TiMoRu6 (P4/mmm)

The starting structure is that of NbRu3 (Pm-3m), with Nb replaced by equal parts of Ti and Mo in one ordered arrangement.

Method
PBEsol: plane-wave DFT (VASP), gave the structure
PET-OMAD-S: machine-learned potential, relaxed for itself

Computing times, on virtual CPUs of a shared Intel Xeon server
Method | k-points | One run
PBEsol (VASP) | 9×9×5 | 1.9 min on 1 CPU
r2SCAN (VASP) | 9×9×5 | 5.4 min on 1 CPU
PET-OMAD-S | n/a | under 1 s on 1 CPU
One run is the wall time to compute the 8-atom cell from scratch, at fixed geometry with those k-points, plus any analysis of its bands, orbitals and charges, which differs between methods.

The thermal expansion is from quasi-harmonic theory to first order, for the perfect crystal. Against 85 measured crystals, PBEsol's mean coefficient was typically 8% off in insulators and 12% in metals, mostly too low, and one time in ten a quarter off or more. The phonons were computed in supercells, with k-meshes of their own and a smearing of 0.3 eV. The learned potential's expansion is only a rough guide: typically 10% off PBEsol's, and at times a third or more. A metal's electrons add a small part, which the learned potential leaves out. The heat capacity is that of harmonic phonons and any free electrons at the static lattice, with the work of expansion. Against 97 measured crystals, PBEsol's heat capacity was typically 1.5% off, and one time in ten 5% or more.

Properties
Method | Formation energy (eV/atom) | Volume per atom (Å³) | Mean linear thermal expansion coefficient at 300 K (10⁻⁶/K) | Heat capacity at constant pressure at 300 K (J/(K·mol of atoms))
PBEsol | −0.091 | 13.81 | 8.11 | 24.9
PET-OMAD-S | n/a | 13.79 | 8.63 | 24.1

It has no band gap in PBEsol, and the states at the Fermi level are mainly Ru d.

Stability
At 0 K, PBEsol finds no imaginary vibration at the zone centre.

Structure
The crystal is tetragonal (P4/mmm). Its primitive cell in JSON:
{"lattice_angstrom": [[3.8132, 0.0, 0.0], [0.0, 3.8132, 0.0], [0.0, 0.0, 7.5976]], "species": ["Ti", "Mo", "Ru", "Ru", "Ru", "Ru", "Ru", "Ru"], "fractional": [[0.0, 0.0, 0.0], [0.0, 0.0, 0.5], [0.5, 0.5, 0.0], [0.5, 0.0, 0.2528], [0.0, 0.5, 0.2528], [0.5, 0.5, 0.5], [0.5, 0.0, 0.7472], [0.0, 0.5, 0.7472]]}